Computed properties of Ba2GaBi2 (Cmc21)

The starting structure is a calculated one from the Alexandria database (agm003391856).

How was it computed?
We optimised the atoms and lattice with plane-wave r2SCAN in VASP, keeping the symmetry. For comparison we relaxed it with PBEsol (GPAW) and the machine-learned potential PET-MAD-S 1.6.

Computing times, on virtual CPUs of a shared Intel Xeon server
Method | k-points | One run
r2SCAN (VASP) | 7×7×4 | not given
r2SCAN (GPAW) | 7×7×4 | 17 min on 8 CPUs
PBEsol (GPAW) | 7×7×4 | 4.8 min on 8 CPUs
PET-MAD-S 1.6 | n/a | under 1 s on 1 CPU
One run is the wall time to compute the 10-atom cell from scratch, at fixed geometry with those k-points, plus any analysis of its bands, orbitals and charges, which differs between methods.

The density of states is a broadened average over interpolated bands, and can be 20% or more from the value at the Fermi level itself.

Where are the atoms?
The crystal is orthorhombic (Cmc21). Its primitive cell in fractional coordinates:
a, b, c = 9.303, 9.303, 9.15 Å; α, β, γ = 90°, 90°, 149.21°
Ga 0.5856 0.4144 0.6422
Ga 0.4144 0.5856 0.1422
Ba 0.9703 0.0297 0.5003
Ba 0.0297 0.9703 0.0003
Ba 0.7924 0.2076 0.8423
Ba 0.2076 0.7924 0.3423
Bi 0.8371 0.1629 0.216
Bi 0.1629 0.8371 0.716
Bi 0.5613 0.4387 0.2862
Bi 0.4387 0.5613 0.7862

What is known of its stability?
At 0 K, PET-MAD-S 1.6 finds no imaginary vibration in a supercell of 20 atoms.

What does the calculation predict?
Property | Method and value
Formation energy (eV/atom) | r2SCAN gives −0.835, PBEsol gives −0.694, PET-MAD-S 1.6 gives −0.852
Volume per atom (Å³) | r2SCAN gives 40.54, PBEsol gives 38.99, PET-MAD-S 1.6 gives 40.25
Bulk modulus (GPa) | PET-MAD-S 1.6 gives 26
Density of states at E_F (states/eV per atom) | r2SCAN gives 0.34, PBEsol gives 0.38

It has no band gap in r2SCAN, and the states at the Fermi level are mainly Bi p and Ga s. r2SCAN-L in the program VASP has no result, as it failed a test of convergence.